Relaxed structures: MoSTe

In MoSTe, one Te atom in 12 (site 3 of 4) was replaced by P or Sb. All runs used one cell of 36 atoms, in which the atoms and the lattice relaxed.

MoSTe (P3m1), relaxed in PBE+D3(BJ) (VASP):
{"group": "P3m1", "cell": {"a": 3.318, "c": 25.699}, "sites": [["Mo", "1a", 0, 0, 0.1338], ["Mo", "1a", 0, 0, 0.6105], ["Mo", "1c", "2/3", "1/3", 0.3837], ["Mo", "1c", "2/3", "1/3", 0.8603], ["S", "1a", 0, 0, 0.3251], ["S", "1a", 0, 0, 0.4424], ["S", "1a", 0, 0, 0.8028], ["S", "1c", "2/3", "1/3", 0.5534], ["Te", "1a", 0, 0, 0.9349], ["Te", "1c", "2/3", "1/3", 0.0604], ["Te", "1c", "2/3", "1/3", 0.2076], ["Te", "1c", "2/3", "1/3", 0.6852]]}

P substituting for Te (site 3 of 4) in MoSTe (P3m1), 1 in 12, relaxed in PBE+D3(BJ) (VASP):
{"group": "P31m", "cell": {"a": 5.731, "c": 25.556}, "sites": [["Mo", "1a", 0, 0, 0.3856], ["Mo", "1a", 0, 0, 0.858], ["Mo", "2b", "1/3", "2/3", 0.3855], ["Mo", "2b", "1/3", "2/3", 0.8576], ["Mo", "3c", 0, 0.3219, 0.6124], ["Mo", "3c", 0, 0.3332, 0.1337], ["P", "1a", 0, 0, 0.6746], ["S", "1a", 0, 0, 0.5527], ["S", "2b", "1/3", "2/3", 0.5575], ["S", "3c", 0, 0.3316, 0.8], ["S", "3c", 0, 0.3332, 0.3263], ["S", "3c", 0, 0.3337, 0.4449], ["Te", "1a", 0, 0, 0.0596], ["Te", "1a", 0, 0, 0.2079], ["Te", "2b", "1/3", "2/3", 0.0597], ["Te", "2b", "1/3", "2/3", 0.2079], ["Te", "2b", "1/3", "2/3", 0.6871], ["Te", "3c", 0, 0.3338, 0.933]]}

Sb substituting for Te (site 3 of 4) in MoSTe (P3m1), 1 in 12, spin-polarized, relaxed in PBE+D3(BJ) (VASP):
{"group": "P31m", "cell": {"a": 5.736, "c": 25.732}, "sites": [["Mo", "1a", 0, 0, 0.384], ["Mo", "1a", 0, 0, 0.8601], ["Mo", "2b", "1/3", "2/3", 0.3841], ["Mo", "2b", "1/3", "2/3", 0.86], ["Mo", "3c", 0, 0.331, 0.609], ["Mo", "3c", 0, 0.3333, 0.134], ["S", "1a", 0, 0, 0.5532], ["S", "2b", "1/3", "2/3", 0.5535], ["S", "3c", 0, 0.3327, 0.8026], ["S", "3c", 0, 0.3333, 0.443], ["S", "3c", 0, 0.3334, 0.3252], ["Sb", "1a", 0, 0, 0.6888], ["Te", "1a", 0, 0, 0.0605], ["Te", "1a", 0, 0, 0.2077], ["Te", "2b", "1/3", "2/3", 0.0605], ["Te", "2b", "1/3", "2/3", 0.2076], ["Te", "2b", "1/3", "2/3", 0.6846], ["Te", "3c", 0, 0.3335, 0.9347]]}
